Relaxed structures: ZnIn2Se4

Biaxial strain was applied to ZnIn2Se4 in the (001) plane. Positive strain is tensile. The atoms and the rest of the lattice relaxed, so that the only stress is the imposed one.

ZnIn2Se4 (Aem2), -2.4% biaxial strain in the (001) plane, relaxed in PBEsol (VASP):
{"group": "Aem2", "cell": {"a": 7.842, "b": 7.849, "c": 11.759}, "sites": [["In", "4b", 0.5, 0, 0.0024], ["In", "4c", 0.2347, 0.25, 0.2502], ["Se", "4c", 0.0315, 0.25, 0.8768], ["Se", "4c", 0.4687, 0.25, 0.8577], ["Se", "8d", 0.2376, 0.0317, 0.633], ["Zn", "4a", 0, 0, 0.4969]]}

ZnIn2Se4 (Aem2), -1.2% biaxial strain in the (001) plane, relaxed in PBEsol (VASP):
{"group": "Aem2", "cell": {"a": 7.938, "b": 7.946, "c": 11.619}, "sites": [["In", "4b", 0.5, 0, 0.0026], ["In", "4c", 0.2349, 0.25, 0.2502], ["Se", "4c", 0.0299, 0.25, 0.8768], ["Se", "4c", 0.4707, 0.25, 0.8578], ["Se", "8d", 0.2378, 0.0298, 0.6329], ["Zn", "4a", 0, 0, 0.4967]]}

ZnIn2Se4 (Aem2), +1.2% biaxial strain in the (001) plane, relaxed in PBEsol (VASP):
{"group": "Aem2", "cell": {"a": 8.131, "b": 8.139, "c": 11.335}, "sites": [["In", "4b", 0.5, 0, 0.0031], ["In", "4c", 0.2348, 0.25, 0.2502], ["Se", "4c", 0.0265, 0.25, 0.877], ["Se", "4c", 0.4753, 0.25, 0.8577], ["Se", "8d", 0.2384, 0.0259, 0.6329], ["Zn", "4a", 0, 0, 0.4963]]}

ZnIn2Se4 (Aem2), +2.4% biaxial strain in the (001) plane, relaxed in PBEsol (VASP):
{"group": "Aem2", "cell": {"a": 8.228, "b": 8.235, "c": 11.189}, "sites": [["In", "4b", 0.5, 0, 0.0032], ["In", "4c", 0.2347, 0.25, 0.2501], ["Se", "4c", 0.0248, 0.25, 0.8772], ["Se", "4c", 0.4777, 0.25, 0.8577], ["Se", "8d", 0.2388, 0.0239, 0.6328], ["Zn", "4a", 0, 0, 0.4962]]}

ZnIn2Se4 (Aem2), +2.4% biaxial strain in the (001) plane, other dimensions held, relaxed in PBEsol (VASP):
{"group": "Aem2", "cell": {"a": 8.228, "b": 8.235, "c": 11.478}, "sites": [["In", "4b", 0.5, 0, 0.0034], ["In", "4c", 0.2349, 0.25, 0.2502], ["Se", "4c", 0.0217, 0.25, 0.8785], ["Se", "4c", 0.4798, 0.25, 0.8603], ["Se", "8d", 0.2386, 0.0211, 0.6309], ["Zn", "4a", 0, 0, 0.4959]]}
